Monoclinic WPt2Se4Te2 from first principles

WPt2Se4Te2 was built from VPt2Se4Te2 (C2/m; itself made from PtSe2 by substitution) by replacing V by W.

We optimised the atoms and lattice with plane-wave rVV10 in the DFT code, keeping the symmetry. We then ran the hybrid HSE06 on the result. For comparison we relaxed it with r2SCAN+rVV10.

Computing times, on virtual CPUs of a shared AMD EPYC server
Method | k-points | One run
rVV10 | 6×6×6 | 86 s on 1 CPU
r2SCAN+rVV10 | 6×6×6 | 40 s on 2 CPUs
HSE06 | 6×6×6 | 1.7 min on 8 CPUs
One run is the wall time to compute the 9-atom cell from scratch, at fixed geometry with those k-points, plus any analysis of its bands, orbitals and charges, which differs between methods.

A machine-learned potential finds that this structure, once disturbed, distorts and gains at least 37 meV per atom. HSE06 tends to make a metal's bands too wide and its moments too large, so a GGA is often nearer to measurement. The density of states is a broadened average over interpolated bands, and can be 20% or more from the value at the Fermi level itself. The geometry comes from the rVV10 functional, which tends to make lattice constants too large, by up to about 3%.

Property | rVV10 | HSE06 | r2SCAN+rVV10
Formation energy (eV/atom) | −0.127 | n/a | −0.191
Volume per atom (Å³) | 24.28 | n/a | 23.14
Bulk modulus (GPa) | 48 | n/a | 45
Density of states at E_F (states/eV per atom) | 0.83 | 0.60 | 0.74
Shear modulus (GPa) | 20 | n/a | 20
Highest phonon at Γ (cm⁻¹) | 194 | n/a | 208

It has no band gap in rVV10. It has none in HSE06 either.

At 0 K, rVV10 finds it unstable, with imaginary vibration at the zone centre (down to 108i cm⁻¹).

data_WPt2Se4Te2
_symmetry_space_group_name_H-M 'C2/m'
_symmetry_Int_Tables_number 12
_cell_length_a 6.869
_cell_length_b 11.385
_cell_length_c 5.594
_cell_angle_alpha 90
_cell_angle_beta 92.53
_cell_angle_gamma 90
loop_
_atom_site_label
_atom_site_fract_x
_atom_site_fract_y
_atom_site_fract_z
W1 0 0 0
Se1 0.1784 0.1606 0.2441
Te1 0.6734 0 0.2731
Pt1 0 0.3287 0